Relaxed structures: Ti5Ga3

Films of Ti5Ga3 with (101) faces were cut to different thicknesses. Each has the bulk's composition, and bare surfaces. The in-plane lattice was held at the bulk's, and all atoms relaxed.

Ti5Ga3 (I4/mcm), spin-polarized, relaxed in r2SCAN:
{"group": "I4/mcm", "cell": {"a": 10.226, "c": 4.955}, "sites": [["Ga", "4a", 0, 0, 0.25], ["Ga", "8h", 0.1636, 0.3364, 0.5], ["Ti", "4b", 0, 0.5, 0.25], ["Ti", "16k", 0.0782, 0.2229, 0]]}

Ti5Ga3 (I4/mcm), spin-polarized, relaxed in PBEsol:
{"group": "I4/mcm", "cell": {"a": 10.115, "c": 4.923}, "sites": [["Ga", "4a", 0, 0, 0.25], ["Ga", "8h", 0.1642, 0.3358, 0.5], ["Ti", "4b", 0, 0.5, 0.25], ["Ti", "16k", 0.0781, 0.2225, 0]]}

The (101) surface of Ti5Ga3 (I4/mcm), 4.4 Å film, spin-polarized, relaxed in PBEsol:
16
Lattice="7.5639 0 0 -0.8009 7.5214 0 0 0 16.7349" pbc="T T F"
Ti 5.62 5.405 6.825
Ga 3.449 1.41 7.039
Ga 7.098 0.362 7.096
Ti 1.315 6.641 7.211
Ti 3.213 4.066 7.432
Ga 0.341 4.216 7.402
Ti 5.748 2.705 7.61
Ti 3.966 7.039 8.322
Ti 1.196 1.923 8.413
Ti -0.587 6.256 9.125
Ga 4.82 4.745 9.333
Ti 1.948 4.896 9.303
Ti 3.847 2.321 9.524
Ga 6.428 1.079 9.639
Ga 2.513 0.03 9.695
Ti 7.105 3.557 9.91

The (101) surface of Ti5Ga3 (I4/mcm), 6.6 Å film, spin-polarized, relaxed in r2SCAN:
24
Lattice="7.6437 0.0031 0 -0.8063 7.6011 0 0 0 18.9481" pbc="T T F"
Ti 5.845 5.449 6.753
Ga 7.181 0.422 7.06
Ga 3.441 1.54 7.087
Ti 1.211 6.838 7.233
Ti 3.09 4.089 7.312
Ti 5.85 2.752 7.529
Ga 0.387 4.27 7.635
Ti 3.961 7.07 8.042
Ti 1.184 1.922 8.586
Ga 4.873 4.767 9.163
Ti -0.594 6.403 9.237
Ga 6.415 1.077 9.474
Ti 2.212 4.901 9.474
Ti 4.002 2.269 9.711
Ga 1.797 7.533 9.786
Ti 7.003 3.566 10.362
Ti 4.184 6.87 10.906
Ga 1.778 3.019 11.314
Ti 0.496 0.69 11.419
Ti 1.311 5.688 11.636
Ti 4.244 4.111 11.715
Ga 5.682 1.769 11.888
Ga 6.383 5.77 11.861
Ti 3.178 0.971 12.195

The (101) surface of Ti5Ga3 (I4/mcm), 6.6 Å film, spin-polarized, relaxed in PBEsol:
24
Lattice="7.5639 0 0 -0.8009 7.5214 0 0 0 18.9481" pbc="T T F"
Ti 5.715 5.397 6.746
Ga 7.13 0.406 7.051
Ga 3.388 1.488 7.133
Ti 1.227 6.724 7.218
Ti 3.097 4.065 7.38
Ti 5.767 2.729 7.547
Ga 0.34 4.242 7.679
Ti 3.957 6.949 8.033
Ti 1.146 1.902 8.597
Ga 4.861 4.734 9.21
Ti -0.568 6.36 9.228
Ga 6.336 1.051 9.474
Ti 2.204 4.868 9.474
Ti 3.982 2.269 9.72
Ga 1.789 7.496 9.739
Ti 6.931 3.502 10.351
Ti 4.089 6.831 10.916
Ga 1.78 2.947 11.269
Ti 0.501 0.662 11.402
Ti 1.312 5.67 11.568
Ti 4.154 4.093 11.73
Ga 6.282 5.687 11.816
Ga 5.611 1.772 11.897
Ti 3.159 0.894 12.202

The (101) surface of Ti5Ga3 (I4/mcm), 8.9 Å film, spin-polarized, relaxed in r2SCAN:
32
Lattice="7.6437 0.0031 0 -0.8063 7.6011 0 0 0 21.1612" pbc="T T F"
Ti 5.85 5.458 6.799
Ga 3.467 1.556 7.001
Ga 7.214 0.398 7.057
Ti 3.101 4.138 7.173
Ti 1.242 6.865 7.292
Ti 5.864 2.731 7.485
Ga 0.41 4.289 7.591
Ti 3.954 7.109 8.079
Ti 1.218 1.919 8.552
Ga 4.818 4.77 9.176
Ti -0.61 6.388 9.279
Ga 6.456 1.069 9.447
Ti 2.218 4.905 9.444
Ti 3.998 2.246 9.587
Ga 1.799 7.562 9.927
Ti 6.999 3.612 10.188
Ti 4.246 6.906 10.973
Ga 1.802 2.952 11.234
Ti 0.409 0.667 11.574
Ga 5.595 1.847 11.715
Ti 1.383 5.609 11.717
Ti 4.211 4.126 11.882
Ga 6.427 5.748 11.985
Ti 3.19 0.994 12.609
Ti -0.353 3.405 13.082
Ga 3.192 6.225 13.571
Ti 6.187 0.185 13.676
Ti 2.359 3.65 13.87
Ti 0.5 6.377 13.989
Ga 4.837 2.519 14.105
Ga 0.941 1.358 14.16
Ti 5.395 5.059 14.362

The (101) surface of Ti5Ga3 (I4/mcm), 8.9 Å film, spin-polarized, relaxed in PBEsol:
32
Lattice="7.5639 0 0 -0.8009 7.5214 0 0 0 21.1612" pbc="T T F"
Ti 5.711 5.397 6.821
Ga 3.45 1.539 7.015
Ga 7.129 0.408 7.071
Ti 3.115 4.107 7.327
Ti 1.261 6.799 7.33
Ti 5.8 2.759 7.501
Ga 0.382 4.274 7.65
Ti 3.914 6.985 8.1
Ti 1.205 1.899 8.563
Ga 4.787 4.725 9.246
Ti -0.605 6.346 9.244
Ga 6.361 1.069 9.44
Ti 2.192 4.86 9.498
Ti 3.938 2.242 9.629
Ga 1.786 7.499 9.913
Ti 6.938 3.547 10.181
Ti 4.185 6.855 10.98
Ga 1.774 2.903 11.248
Ti 0.422 0.638 11.532
Ga 5.563 1.812 11.721
Ti 1.368 5.542 11.664
Ti 4.164 4.056 11.918
Ga 6.336 5.677 11.915
Ti 3.156 0.982 12.598
Ti -0.355 3.417 13.061
Ga 3.178 6.128 13.511
Ti 6.124 0.122 13.661
Ti 2.298 3.603 13.831
Ti 0.445 6.295 13.834
Ga 0.91 1.342 14.146
Ga 4.795 2.473 14.091
Ti 5.413 5.005 14.34

The (101) surface of Ti5Ga3 (I4/mcm), 11.1 Å film, spin-polarized, relaxed in r2SCAN (doubtful):
40
Lattice="7.6437 0.0031 0 -0.8063 7.6011 0 0 0 23.3744" pbc="T T F"
Ti 5.841 5.46 6.77
Ga 7.2 0.404 7.049
Ga 3.463 1.558 6.976
Ti 3.065 4.134 7.196
Ti 1.218 6.862 7.258
Ti 5.853 2.73 7.483
Ga 0.39 4.283 7.576
Ti 3.943 7.117 8.06
Ti 1.224 1.92 8.538
Ga 4.805 4.764 9.142
Ti -0.633 6.372 9.275
Ga 6.464 1.071 9.437
Ti 2.187 4.885 9.438
Ti 3.993 2.247 9.585
Ga 1.788 7.542 9.87
Ti 6.995 3.624 10.21
Ti 4.238 6.887 10.939
Ga 1.779 2.99 11.277
Ti 0.439 0.658 11.566
Ga 5.623 1.824 11.687
Ti 1.386 5.61 11.687
Ti 4.206 4.147 11.808
Ga 6.383 5.727 12.097
Ti 3.161 0.98 12.436
Ti 7.268 3.379 13.165
Ga 3.265 6.214 13.504
Ti 6.216 0.248 13.789
Ga 4.785 2.581 13.937
Ti 0.581 6.329 13.936
Ti 2.358 3.683 14.1
Ga 0.989 1.319 14.233
Ti 5.378 5.061 14.836
Ti 3.421 0.711 15.314
Ga 0.172 4.479 15.798
Ti 6.5 2.149 15.891
Ti 2.649 5.576 16.117
Ti -0.26 7.123 16.178
Ga 4.044 3.242 16.325
Ga 4.781 7.249 16.399
Ti 1.572 2.423 16.605

The (101) surface of Ti5Ga3 (I4/mcm), 11.1 Å film, spin-polarized, relaxed in PBEsol:
40
Lattice="7.5639 0 0 -0.8009 7.5214 0 0 0 23.3744" pbc="T T F"
Ti 5.709 5.398 6.789
Ga 3.419 1.487 7.023
Ga 7.144 0.401 7.081
Ti 3.107 4.064 7.315
Ti 1.239 6.752 7.326
Ti 5.768 2.729 7.47
Ga 0.339 4.25 7.666
Ti 3.926 6.957 8.075
Ti 1.199 1.893 8.605
Ga 4.781 4.698 9.213
Ti -0.627 6.34 9.281
Ga 6.346 1.083 9.427
Ti 2.154 4.86 9.463
Ti 3.911 2.243 9.614
Ga 1.785 7.473 9.881
Ti 6.938 3.568 10.234
Ti 4.202 6.827 10.947
Ga 1.768 2.982 11.321
Ti 0.426 0.681 11.496
Ga 5.568 1.807 11.687
Ti 1.385 5.568 11.687
Ti 4.191 4.097 11.879
Ga 6.337 5.674 12.053
Ti 3.14 0.98 12.428
Ti 7.174 3.356 13.14
Ga 3.237 6.167 13.494
Ti 6.176 0.205 13.76
Ga 4.765 2.505 13.947
Ti 0.6 6.257 13.912
Ti 2.366 3.648 14.094
Ga 0.961 1.331 14.162
Ti 5.315 4.993 14.769
Ti 3.298 0.72 15.299
Ga 0.186 4.388 15.708
Ti 6.463 2.104 15.904
Ti 2.578 5.548 16.048
Ti -0.293 7.121 16.06
Ga 4.002 3.226 16.293
Ga 4.676 7.158 16.352
Ti 1.56 2.328 16.586
